Relaxed structures: InGa3Al3Sb7

One point defect at a time was put into InGa3Al3Sb7: Al-on-Ga antisite (site 2 of 3); Ga interstitial. The perfect cell has 28 atoms. Its lattice was held, and the atoms relaxed.

A neutral Al-on-Ga antisite (site 2 of 3) in InGa3Al3Sb7 (Imm2), 28-atom cell, relaxed in r2SCAN:
28
Lattice="-4.3957 -4.3928 0 4.3957 -4.3928 0 -2.1979 2.1964 21.7311" pbc="T T T"
Al 0 -4.393 0.021
Al 0 0 0.021
Sb 0.001 -6.589 1.555
Sb -0.001 -2.197 1.555
Al -2.198 -2.196 3.09
Al 2.198 -2.196 3.085
Sb -2.198 -4.396 4.616
Sb 2.198 -4.39 4.616
Ga 0 -4.393 6.133
Ga 0 0 6.133
Sb 0.005 -6.589 7.649
Sb -0.005 -2.196 7.649
Ga -2.198 -2.196 9.164
Al 2.198 -2.196 9.176
Sb -2.198 -4.383 10.681
Sb 2.198 -4.403 10.681
In 0 -4.393 12.411
In 0 0 12.411
Sb -4.398 -2.197 14.145
Sb 0.003 -2.196 14.145
Al -2.198 -2.196 15.657
Al 2.198 -2.196 15.662
Sb -2.198 -4.392 17.19
Sb -2.198 -0.001 17.19
Ga 0 -4.393 18.708
Ga 0 0 18.707
Sb -4.396 -2.197 20.225
Sb 0 -2.196 20.225

A neutral Al-on-Ga antisite (site 2 of 3) in InGa3Al3Sb7 (Imm2), 28-atom cell, relaxed in PBEsol:
28
Lattice="-4.3818 -4.3794 0 4.3818 -4.3794 0 -2.1909 2.1897 21.6214" pbc="T T T"
Al 0 -4.379 0.02
Al 0 0 0.021
Sb 0.002 -6.569 1.548
Sb -0.002 -2.19 1.548
Al -2.191 -2.19 3.077
Al 2.191 -2.19 3.071
Sb -2.191 -4.383 4.597
Sb 2.191 -4.376 4.597
Ga 0 -4.379 6.105
Ga 0 0 6.105
Sb 0.006 -6.569 7.611
Sb -0.006 -2.19 7.611
Ga -2.191 -2.19 9.12
Al 2.191 -2.19 9.132
Sb -2.191 -4.368 10.63
Sb 2.191 -4.391 10.63
In 0 -4.379 12.348
In 0 0 12.347
Sb -4.385 -2.19 14.069
Sb 0.003 -2.189 14.069
Al -2.191 -2.19 15.575
Al 2.191 -2.19 15.581
Sb -2.191 -4.378 17.103
Sb -2.191 -0.001 17.103
Ga 0 -4.379 18.612
Ga 0 0 18.611
Sb -4.382 -2.19 20.12
Sb 0 -2.189 20.12

A neutral Ga interstitial in InGa3Al3Sb7 (Imm2), 28-atom cell, relaxed in r2SCAN:
29
Lattice="-4.3957 -4.3928 0 4.3957 -4.3928 0 -2.1979 2.1964 21.7311" pbc="T T T"
Sb -0.076 -6.589 1.509
Sb -0.076 -2.196 1.514
Al -2.275 -2.194 3.025
Al 2.123 -2.199 3.025
Sb -2.274 -4.393 4.532
Sb 2.122 -4.393 4.539
Ga -0.081 -4.393 6.035
Ga -0.071 0 6.035
Sb -0.076 -6.589 7.536
Sb -0.076 -2.196 7.536
Ga -2.274 -2.162 9.026
Ga 2.122 -2.23 9.026
Sb -2.274 -4.393 10.467
Sb 2.122 -4.393 10.577
In -4.388 -4.393 12.265
In -0.159 -4.393 12.265
Sb -4.472 -2.196 14.112
Sb -0.076 -2.196 14.112
Ga -2.274 0 14.098
Al -2.274 -2.213 15.68
Al 2.122 -2.18 15.68
Sb -2.274 -4.393 17.2
Sb -2.274 0 17.228
Ga -0.091 -4.393 18.726
Ga -0.06 0 18.726
Sb -4.472 -2.196 20.22
Sb -0.076 -2.196 20.22
Al -2.274 -2.194 21.728
Al 2.122 -2.199 21.728

A neutral Ga interstitial in InGa3Al3Sb7 (Imm2), 28-atom cell, relaxed in PBEsol:
29
Lattice="-4.3818 -4.3794 0 4.3818 -4.3794 0 -2.1909 2.1897 21.6214" pbc="T T T"
Al -0.078 -4.379 -0.002
Al 4.308 -4.379 -0.002
Sb -0.076 -6.569 1.504
Sb -0.076 -2.19 1.505
Al -2.267 -2.182 3.012
Al 2.115 -2.197 3.012
Sb -2.266 -4.379 4.504
Sb 2.115 -4.379 4.53
Ga -0.09 -4.38 6.007
Ga -0.061 0 6.007
Sb -0.076 -6.569 7.5
Sb -0.076 -2.19 7.499
Ga 2.115 -2.257 8.977
Ga -2.266 -2.123 8.977
Sb -2.266 -4.379 10.361
Sb 2.115 -4.379 10.572
In -4.326 -4.379 12.194
In -0.207 -4.38 12.194
Sb -4.457 -2.19 14.041
Sb -0.076 -2.19 14.041
Ga -2.266 0 13.97
Al -2.266 -2.221 15.621
Al 2.115 -2.158 15.621
Sb -2.266 -4.379 17.141
Sb -2.266 0 17.128
Ga -0.078 -4.378 18.636
Ga -0.074 -0.001 18.636
Sb -4.457 -2.19 20.114
Sb -0.076 -2.19 20.118
